Relaxed structures: AlB2

Films of AlB2 were cut with (11-20) or (10-11) faces. Each has the bulk's composition, and bare surfaces. The in-plane lattice was held at the bulk's, and all atoms relaxed.

The (11-20) surface of AlB2 (P6/mmm), 12.0 Å film, relaxed in PBEsol (VASP):
24
Lattice="5.198 0 0 0 3.2567 0 0 0 23.5038" pbc="T T F"
Al 2.599 0 6.267
B 0.829 1.628 6.527
B 4.369 1.628 6.527
Al 0 0 7.841
B 1.743 1.628 7.995
B 3.455 1.628 7.995
Al 2.599 0 9.447
B 0.861 1.628 9.503
B 4.337 1.628 9.503
Al 0 0 10.973
B 1.737 1.628 11.003
B 3.461 1.628 11.003
Al 2.599 0 12.531
B 0.862 1.628 12.501
B 4.336 1.628 12.501
B 1.738 1.628 14.001
B 3.46 1.628 14.001
Al 0 0 14.056
B 0.856 1.628 15.509
B 4.342 1.628 15.509
Al 2.599 0 15.663
B 1.77 1.628 16.977
B 3.428 1.628 16.977
Al 0 0 17.237

The (10-11) surface of AlB2 (P6/mmm), 12.2 Å film, relaxed in PBEsol (VASP):
18
Lattice="4.4286 0 0 -1.0169 2.8236 0 0 0 23.8342" pbc="T T F"
Al 2.388 0.86 6.67
B 0.3 1.703 6.655
B 0.244 0.088 7.208
B 2.599 2.531 8.552
Al 0.386 1.734 8.869
B 2.6 0.936 9.229
B 1.569 0.565 10.574
Al 2.766 2.591 10.882
B 0.548 1.792 11.249
B -0.481 1.422 12.586
Al 1.729 0.623 12.952
B 2.927 2.649 13.26
B 1.895 2.277 14.605
Al -0.32 1.48 14.965
B 1.897 0.683 15.283
B 0.839 0.302 16.626
B -0.234 1.511 17.179
Al 2.107 2.354 17.164
